Relaxed structures: K4ZnAs2

Hydrostatic pressure was applied to K4ZnAs2. The atoms and the lattice relaxed at each pressure.

K4ZnAs2 (R-3m), relaxed in r2SCAN (VASP):
{"group": "R-3m", "cell": {"a": 5.735, "c": 26.856}, "sites": [["As", "6c", 0, 0, 0.0852], ["K", "6c", 0, 0, 0.2085], ["K", "6c", 0, 0, 0.3834], ["Zn", "3a", 0, 0, 0]]}

K4ZnAs2 (R-3m), relaxed in LDA (VASP):
{"group": "R-3m", "cell": {"a": 5.564, "c": 26.288}, "sites": [["As", "6c", 0, 0, 0.0862], ["K", "6c", 0, 0, 0.2085], ["K", "6c", 0, 0, 0.3834], ["Zn", "3a", 0, 0, 0]]}

K4ZnAs2 (R-3m), at 0.5 GPa, relaxed in r2SCAN (VASP):
{"group": "R-3m", "cell": {"a": 5.676, "c": 26.655}, "sites": [["As", "6c", 0, 0, 0.0855], ["K", "6c", 0, 0, 0.2085], ["K", "6c", 0, 0, 0.383], ["Zn", "3a", 0, 0, 0]]}

K4ZnAs2 (R-3m), at 0.5 GPa, relaxed in PBEsol (GPAW):
{"group": "R-3m", "cell": {"a": 5.61, "c": 26.451}, "sites": [["As", "6c", 0, 0, 0.0863], ["K", "6c", 0, 0, 0.2087], ["K", "6c", 0, 0, 0.3834], ["Zn", "3a", 0, 0, 0]]}

K4ZnAs2 (R-3m), at 1 GPa, relaxed in r2SCAN (VASP):
{"group": "R-3m", "cell": {"a": 5.625, "c": 26.475}, "sites": [["As", "6c", 0, 0, 0.0859], ["K", "6c", 0, 0, 0.2086], ["K", "6c", 0, 0, 0.3826], ["Zn", "3a", 0, 0, 0]]}

K4ZnAs2 (R-3m), at 1 GPa, relaxed in PBEsol (GPAW):
{"group": "R-3m", "cell": {"a": 5.56, "c": 26.27}, "sites": [["As", "6c", 0, 0, 0.0866], ["K", "6c", 0, 0, 0.2088], ["K", "6c", 0, 0, 0.383], ["Zn", "3a", 0, 0, 0]]}

K4ZnAs2 (R-3m), at 1.5 GPa, relaxed in r2SCAN (VASP):
{"group": "R-3m", "cell": {"a": 5.579, "c": 26.318}, "sites": [["As", "6c", 0, 0, 0.0861], ["K", "6c", 0, 0, 0.2086], ["K", "6c", 0, 0, 0.3822], ["Zn", "3a", 0, 0, 0]]}

K4ZnAs2 (R-3m), at 1.5 GPa, relaxed in PBEsol (GPAW):
{"group": "R-3m", "cell": {"a": 5.514, "c": 26.107}, "sites": [["As", "6c", 0, 0, 0.0869], ["K", "6c", 0, 0, 0.2089], ["K", "6c", 0, 0, 0.3827], ["Zn", "3a", 0, 0, 0]]}

K4ZnAs2 (R-3m), at 1.5 GPa, relaxed in LDA (VASP):
{"group": "R-3m", "cell": {"a": 5.428, "c": 25.809}, "sites": [["As", "6c", 0, 0, 0.0871], ["K", "6c", 0, 0, 0.2087], ["K", "6c", 0, 0, 0.3821], ["Zn", "3a", 0, 0, 0]]}
